Computed properties of SrZrPd2P2 (R3m)

This crystal was derived from SrZrPd2Sb2 (R3m; itself made from YPtBi by substitution) by replacing Sb by P.

We optimised the atoms and lattice with plane-wave PBEsol in VASP, keeping the symmetry. For comparison we relaxed it with the machine-learned potential PET-OMat-S.

Computing times, on virtual CPUs of a shared server
Method | k-points | One run
PBEsol (VASP) | 10×10×10 | 3.6 min on 1 CPU
PET-OMat-S | n/a | under 1 s on 1 CPU
One run is the wall time to compute the 6-atom cell from scratch, at fixed geometry with those k-points, plus any analysis of its bands, orbitals and charges, which differs between methods.

The density of states is a broadened average over interpolated bands, and can be 20% or more from the value at the Fermi level itself. The formation energy's elemental references include orthorhombic P.

{"space_group": "R3m (No. 160, hexagonal axes)", "abc_angstrom": [4.237, 4.237, 23.579], "angles": [90, 90, 120], "sites": [["Sr", "3a", 0, 0, 0.245], ["Zr", "3a", 0, 0, 0.7486], ["Pd", "3a", 0, 0, 0.645], ["Pd", "3a", 0, 0, 0.1193], ["P", "3a", 0, 0, 0.0065], ["P", "3a", 0, 0, 0.4856]]}

Property | Method and value
Formation energy (eV/atom) | PBEsol gives −0.809, PET-OMat-S gives −0.781
Volume per atom (Å³) | PBEsol gives 20.37, PET-OMat-S gives 21.31
Density of states at E_F (states/eV per atom) | PBEsol gives 0.16

It has no band gap in PBEsol.

At 0 K, PET-OMat-S finds almost no stiffness against one strain.